Relaxed structures: Ba2HfS2Se2

In Ba2HfS2Se2, every Hf atom was replaced by Ti or Zr. Each began in the structure of Ba2HfS2Se2, and the atoms and the lattice relaxed within its symmetry.

Ba2HfS2Se2 (I4/mmm), relaxed in r2SCAN (VASP):
{"group": "I4/mmm", "cell": {"a": 4.952, "c": 16.434}, "sites": [["Ba", "4e", 0, 0, 0.361], ["Hf", "2a", 0, 0, 0], ["S", "4c", 0, 0.5, 0], ["Se", "4e", 0, 0, 0.1637]]}

Ba2HfS2Se2 (I4/mmm), relaxed in PBEsol (VASP):
{"group": "I4/mmm", "cell": {"a": 4.905, "c": 16.17}, "sites": [["Ba", "4e", 0, 0, 0.3619], ["Hf", "2a", 0, 0, 0], ["S", "4c", 0, 0.5, 0], ["Se", "4e", 0, 0, 0.165]]}

Ba2TiS2Se2 (I4/mmm), relaxed in PBEsol (VASP):
{"group": "I4/mmm", "cell": {"a": 4.739, "c": 16.073}, "sites": [["Ba", "4e", 0, 0, 0.3625], ["S", "4c", 0, 0.5, 0], ["Se", "4e", 0, 0, 0.1622], ["Ti", "2a", 0, 0, 0]]}

Ba2ZrS2Se2 (I4/mmm), relaxed in PBEsol (VASP):
{"group": "I4/mmm", "cell": {"a": 4.938, "c": 16.191}, "sites": [["Ba", "4e", 0, 0, 0.3623], ["S", "4c", 0, 0.5, 0], ["Se", "4e", 0, 0, 0.1661], ["Zr", "2a", 0, 0, 0]]}

Ba2TiS2Se2 (I4/mmm), held on the lattice of Ba2HfS2Se2, relaxed in r2SCAN (VASP):
{"group": "I4/mmm", "cell": {"a": 4.953, "c": 16.434}, "sites": [["Ba", "4e", 0, 0, 0.3637], ["S", "4c", 0, 0.5, 0], ["Se", "4e", 0, 0, 0.1592], ["Ti", "2a", 0, 0, 0]]}

Ba2TiS2Se2 (I4/mmm), held on the lattice of Ba2HfS2Se2, relaxed in PBEsol (VASP):
{"group": "I4/mmm", "cell": {"a": 4.905, "c": 16.17}, "sites": [["Ba", "4e", 0, 0, 0.3645], ["S", "4c", 0, 0.5, 0], ["Se", "4e", 0, 0, 0.1603], ["Ti", "2a", 0, 0, 0]]}
